Relaxed structures: HfGe2

In HfGe2, one Hf atom in 9 was replaced by Sc, Zr or Ta. All runs used one cell of 27 atoms, in which the atoms and the lattice relaxed.

HfGe2 (P3212), relaxed in r2SCAN:
{"group": "P3_212", "cell": {"a": 5.102, "c": 7.017}, "sites": [["Ge", "3a", 0.1644, 0.3287, "1/3"], ["Ge", "3a", 0.3285, 0.1642, 0], ["Hf", "3a", 0.5003, 0.0006, "1/3"]]}

HfGe2 (P3212), relaxed in PBEsol:
{"group": "P3_212", "cell": {"a": 5.062, "c": 6.989}, "sites": [["Ge", "3a", 0.1647, 0.3294, "1/3"], ["Ge", "3a", 0.3294, 0.1647, 0], ["Hf", "3a", 0.5002, 0.0004, "1/3"]]}

HfGe2 (P3212), relaxed in HSE06:
{"group": "P3_212", "cell": {"a": 5.102, "c": 7.022}, "sites": [["Ge", "3b", 0.1643, 0.3286, "5/6"], ["Ge", "3b", 0.3284, 0.1642, 0.5], ["Hf", "3b", 0.5004, 0.0007, "5/6"]]}

Sc substituting for Hf in HfGe2 (P3212), 1 in 9, relaxed in r2SCAN:
27
Lattice="-2.555 -4.4261 7.0297 5.1046 0 7.0277 -2.555 4.4261 7.0297" pbc="T T T"
Ge -1.261 -0.73 4.689
Ge 1.26 0.728 4.694
Hf -1.278 2.214 4.675
Ge -0.002 -1.423 7.029
Hf 2.564 -0.001 7.031
Ge -0.002 1.422 7.029
Hf -1.275 -2.22 9.379
Ge 1.258 -0.73 9.369
Ge -1.263 0.728 9.364
Ge 3.837 0.734 9.373
Hf 1.274 2.214 9.383
Ge -1.286 3.703 9.384
Hf 1.273 -2.209 11.723
Ge -1.272 -0.723 11.704
Ge -3.848 0.719 11.704
Ge 1.264 0.734 11.712
Hf -1.284 2.206 11.709
Ge 1.29 3.7 11.718
Ge 0.008 1.473 14.049
Ge 2.538 -2.953 14.067
Ge 0.002 -1.474 14.065
Sc -2.557 0.003 14.059
Hf 2.537 -0.001 14.055
Ge 2.544 2.952 14.05
Ge 1.256 -0.726 16.397
Ge -1.266 0.719 16.413
Hf 1.273 2.218 16.392

Sc substituting for Hf in HfGe2 (P3212), 1 in 9, relaxed in PBEsol:
27
Lattice="-2.5336 -4.3898 7.0004 5.0628 0 6.9988 -2.5336 4.3898 7.0004" pbc="T T T"
Ge -1.253 -0.726 4.669
Ge 1.252 0.724 4.674
Hf -1.267 2.196 4.656
Ge -0.001 -1.422 7
Hf 2.542 -0.001 7.002
Ge -0.001 1.421 7
Hf -1.265 -2.201 9.34
Ge 1.25 -0.726 9.331
Ge -1.255 0.724 9.326
Ge 3.805 0.729 9.335
Hf 1.264 2.196 9.344
Ge -1.273 3.671 9.341
Hf 1.264 -2.191 11.674
Ge -1.264 -0.719 11.66
Ge -3.811 0.716 11.66
Ge 1.255 0.729 11.664
Hf -1.271 2.189 11.66
Ge 1.277 3.668 11.669
Ge 2.521 -2.929 14.006
Ge 0 -1.462 14.005
Sc -2.535 0.003 14
Hf 2.518 -0.001 13.997
Ge 0.005 1.461 13.993
Ge 2.526 2.927 13.994
Ge 1.249 -0.721 16.33
Ge -1.259 0.716 16.341
Hf 1.262 2.199 16.325

Sc substituting for Hf in HfGe2 (P3212), 1 in 9, relaxed in HSE06:
27
Lattice="-2.5546 -4.4256 7.0344 5.1043 0 7.0326 -2.5546 4.4256 7.0344" pbc="T T T"
Ge -1.26 -0.729 4.692
Ge 1.259 0.725 4.698
Hf -1.275 2.217 4.678
Ge -0.002 -1.423 7.034
Hf 2.566 -0.001 7.036
Ge -0.002 1.421 7.034
Hf -1.273 -2.223 9.386
Ge 1.257 -0.729 9.375
Ge -1.262 0.725 9.369
Ge 3.834 0.737 9.38
Hf 1.272 2.217 9.39
Ge -1.284 3.702 9.389
Hf 1.274 -2.208 11.732
Ge -1.274 -0.724 11.713
Ge -3.847 0.719 11.713
Ge 1.267 0.737 11.72
Hf -1.285 2.203 11.716
Ge 1.29 3.699 11.727
Ge 2.54 -2.952 14.078
Ge 0.001 -1.476 14.075
Sc -2.556 0.004 14.068
Hf 2.535 -0.001 14.064
Ge 0.007 1.474 14.057
Ge 2.545 2.95 14.059
Ge 1.256 -0.727 16.407
Ge -1.265 0.719 16.423
Hf 1.273 2.217 16.402

Zr substituting for Hf in HfGe2 (P3212), 1 in 9, relaxed in r2SCAN:
27
Lattice="-2.5545 -4.4231 7.0242 5.1091 0 7.0243 -2.5545 4.4231 7.0242" pbc="T T T"
Ge -1.261 -0.728 4.684
Ge 1.261 0.728 4.684
Hf -1.28 2.209 4.68
Ge 0 -1.443 7.024
Hf -2.555 0.003 7.024
Hf 2.555 0.003 7.025
Ge 0 1.444 7.024
Hf -1.276 -2.212 9.366
Ge 1.261 -0.728 9.365
Ge -1.261 0.728 9.365
Ge 3.851 0.725 9.365
Hf 1.28 2.209 9.368
Ge -1.299 3.697 9.374
Hf 1.275 -2.212 11.707
Ge -1.256 -0.727 11.699
Ge -3.852 0.726 11.699
Ge 1.258 0.725 11.707
Hf -1.279 2.211 11.707
Ge 1.294 3.697 11.708
Ge 2.55 -2.965 14.048
Ge 0.004 -1.458 14.049
Zr -2.554 0.002 14.048
Ge 0.005 1.458 14.048
Ge 2.551 2.966 14.048
Ge 1.261 -0.726 16.389
Ge -1.257 0.726 16.398
Hf 1.279 2.212 16.39

Zr substituting for Hf in HfGe2 (P3212), 1 in 9, relaxed in PBEsol:
27
Lattice="-2.5335 -4.387 6.9955 5.0672 0 6.9956 -2.5335 4.387 6.9955" pbc="T T T"
Ge -1.254 -0.724 4.664
Ge 1.254 0.724 4.664
Hf -1.27 2.191 4.662
Ge 0 -1.438 6.996
Hf -2.533 0.002 6.995
Hf 2.533 0.002 6.996
Ge 0 1.439 6.996
Hf -1.266 -2.193 9.327
Ge 1.254 -0.724 9.327
Ge -1.254 0.724 9.327
Ge 3.815 0.721 9.327
Hf 1.27 2.191 9.329
Ge -1.283 3.665 9.334
Hf 1.266 -2.194 11.659
Ge -1.25 -0.722 11.653
Ge -3.816 0.722 11.653
Ge 1.252 0.721 11.66
Hf -1.267 2.194 11.659
Ge 1.28 3.665 11.66
Ge 2.531 -2.939 13.991
Ge 0.002 -1.448 13.991
Zr -2.533 0.001 13.991
Ge 0.003 1.448 13.992
Ge 2.532 2.939 13.991
Ge 1.253 -0.722 16.322
Ge -1.251 0.722 16.329
Hf 1.268 2.193 16.324

Zr substituting for Hf in HfGe2 (P3212), 1 in 9, relaxed in HSE06:
27
Lattice="-2.5532 -4.4212 7.0268 5.1066 0 7.0269 -2.5532 4.4212 7.0268" pbc="T T T"
Ge -1.26 -0.727 4.685
Ge 1.26 0.728 4.685
Hf -1.281 2.207 4.683
Ge 0 -1.447 7.027
Hf -2.553 0.003 7.026
Hf 2.553 0.003 7.027
Ge 0 1.448 7.027
Hf -1.275 -2.21 9.369
Ge 1.26 -0.727 9.369
Ge -1.26 0.728 9.369
Ge 3.849 0.724 9.368
Hf 1.281 2.207 9.371
Ge -1.296 3.696 9.373
Hf 1.274 -2.212 11.71
Ge -1.257 -0.725 11.708
Ge -3.848 0.725 11.708
Ge 1.257 0.724 11.712
Hf -1.278 2.211 11.711
Ge 1.294 3.696 11.712
Ge 2.552 -2.967 14.053
Ge 0.001 -1.454 14.053
Zr -2.553 0.002 14.054
Ge 0.001 1.454 14.055
Ge 2.552 2.968 14.054
Ge 1.26 -0.725 16.396
Ge -1.258 0.725 16.4
Hf 1.279 2.21 16.397

Ta substituting for Hf in HfGe2 (P3212), 1 in 9, relaxed in r2SCAN:
27
Lattice="-2.54 -4.4074 6.9854 5.0801 0 6.9855 -2.54 4.4074 6.9854" pbc="T T T"
Ge -1.244 -0.73 4.652
Ge 1.244 0.729 4.652
Hf -1.278 2.194 4.665
Ge -2.526 -2.975 6.981
Ge 0 -1.508 6.985
Hf -2.527 0.002 6.985
Hf 2.527 0.002 6.985
Ge 0 1.505 6.985
Ge -2.528 2.976 6.993
Hf -1.28 -2.186 9.319
Ge 1.244 -0.73 9.318
Ge -1.244 0.729 9.319
Ge 3.839 0.712 9.313
Hf 1.278 2.194 9.306
Ge -1.283 3.7 9.277
Hf 1.267 -2.213 11.634
Ge 1.241 0.712 11.643
Hf -1.26 2.221 11.637
Ge 1.299 3.688 11.636
Ge -1.256 -0.707 11.68
Ge -3.824 0.717 11.674
Ge -0.012 -1.432 13.963
Ta -2.54 -0.003 13.971
Ge -0.014 1.432 13.975
Ge 1.241 -0.72 16.306
Ge -1.256 0.717 16.267
Hf 1.274 2.195 16.308

Ta substituting for Hf in HfGe2 (P3212), 1 in 9, relaxed in PBEsol:
27
Lattice="-2.521 -4.3728 6.9587 5.0419 0 6.9587 -2.521 4.3728 6.9587" pbc="T T T"
Ge -1.24 -0.725 4.635
Ge 1.239 0.724 4.633
Hf -1.267 2.178 4.647
Ge -2.508 -2.947 6.956
Ge 0 -1.491 6.959
Hf -2.509 0.002 6.959
Hf 2.509 0.002 6.958
Ge 0 1.489 6.959
Ge -2.511 2.948 6.965
Ge -1.271 3.666 9.244
Hf -1.269 -2.17 9.283
Ge 1.24 -0.725 9.282
Ge -1.239 0.724 9.284
Ge 3.805 0.71 9.278
Hf 1.267 2.178 9.271
Hf 1.257 -2.195 11.59
Ge -1.25 -0.706 11.632
Ge -3.792 0.715 11.628
Ge 1.237 0.71 11.598
Hf -1.252 2.203 11.593
Ge 1.285 3.656 11.591
Ge -0.01 -1.425 13.911
Ta -2.521 -0.003 13.917
Ge -0.013 1.426 13.92
Ge 1.236 -0.716 16.244
Ge -1.25 0.715 16.207
Hf 1.264 2.178 16.245

Ta substituting for Hf in HfGe2 (P3212), 1 in 9, relaxed in HSE06:
27
Lattice="-2.5393 -4.406 6.9887 5.0788 0 6.9887 -2.5393 4.406 6.9887" pbc="T T T"
Ge -1.243 -0.731 4.654
Ge 1.244 0.73 4.653
Hf -1.28 2.191 4.669
Ge -2.525 -2.977 6.984
Ge 0 -1.512 6.989
Hf -2.525 0.002 6.988
Hf 2.525 0.002 6.989
Ge 0 1.51 6.989
Ge -2.527 2.978 6.997
Hf -1.281 -2.183 9.324
Ge 1.244 -0.731 9.323
Ge -1.243 0.73 9.324
Ge 3.841 0.71 9.318
Hf 1.28 2.191 9.309
Ge -1.283 3.7 9.278
Hf 1.267 -2.213 11.638
Ge 1.238 0.71 11.648
Hf -1.258 2.223 11.642
Ge 1.301 3.688 11.64
Ge -1.256 -0.706 11.688
Ge -3.823 0.716 11.682
Ge -0.012 -1.428 13.969
Ta -2.539 -0.003 13.977
Ge -0.014 1.429 13.982
Ge 1.239 -0.718 16.315
Ge -1.256 0.716 16.273
Hf 1.273 2.193 16.317
